Tetragonal Ta2TiC2Si from first principles

Ta2TiC2Si was modelled from Ta2NbC2Si (I4mm; itself made from TaC by substitution) by replacing Nb by Ti.

PBEsol: plane-wave DFT (VASP), gave the structure
MACE-MPA-0: machine-learned potential, relaxed for itself

Computing times, on virtual CPUs of a shared server
Method | k-points | One run
PBEsol (VASP) | 11×11×11 | 89 s on 1 CPU
r2SCAN (VASP) | 11×11×11 | 2.8 min on 2 CPUs
MACE-MPA-0 | n/a | under 1 s on 1 CPU
One run is the wall time to compute the 6-atom cell from scratch, at fixed geometry with those k-points, plus any analysis of its bands, orbitals and charges, which differs between methods.

The formation energy's elemental references include diamond-cubic C. The plasma energy is the unscreened one, from the bands' slopes on the Fermi surface, which was sampled on a fine grid of its own, and not on the k-mesh. It is not the plasmon's energy, which is shifted by transitions between bands. Among metals that have been measured, Drude fits to optical data mostly come within 10% of such values for simple and noble metals. They are up to about 40% lower for transition metals and their compounds, and lower still for strongly correlated ones. The mean over directions is a root mean square, and can be far from the value in any one direction: here the values in the basal plane and along c differ by a factor of up to 3.8. Spin-orbit coupling can matter with Ta: in tests on metals with 5d elements, it lowered the plasma energy by 5% typically and 17% at most. The product ρλ of resistivity and mean free path follows from the Fermi surface alone, which was sampled on a fine grid of its own, and not on the k-mesh. It assumes one mean free path λ for all electrons, and gives neither ρ nor λ by itself. The smaller it is, the less resistivity a thin film's or wire's surfaces add. As a guide to real films it is rough: among metals that have been measured, fits to resistivity against thickness match it for some, and are larger for most, at times tenfold. The mean over directions is a harmonic one, and can be far from the value in any one direction: here the values in the basal plane and along c differ more than tenfold. Spin-orbit coupling can matter with Ta: in tests on W and Pt, it raised ρλ by 10 to 25%.

The crystal is tetragonal (I4mm). Its primitive cell in POSCAR format:
Ta2TiC2Si
1.0
0 -3.0088 0
-3.0088 0 0
1.5044 -1.5044 -8.8691
C Si Ti Ta
2 1 1 2
Direct
0.8198 0.1802 0.3603
0.1898 0.8102 0.6204
0.5421 0.4579 0.9158
0.3143 0.6857 0.3715
0.9389 0.0611 0.1223
0.6951 0.3049 0.6097

At 0 K, MACE-MPA-0 finds it unstable, with imaginary vibration in a supercell of 24 atoms (down to 33i cm⁻¹).

Property | PBEsol | MACE-MPA-0
Formation energy (eV/atom) | −0.448 | −0.421
Volume per atom (Å³) | 13.38 | 13.54
Drude plasma energy (mean over directions), in eV | 2.56 | n/a
Resistivity times mean free path, ρλ (mean over directions), in 10⁻¹⁶ Ω m² | 32.8 | n/a

It has no band gap in PBEsol, and the states at the Fermi level are mainly Ta d and Ti d.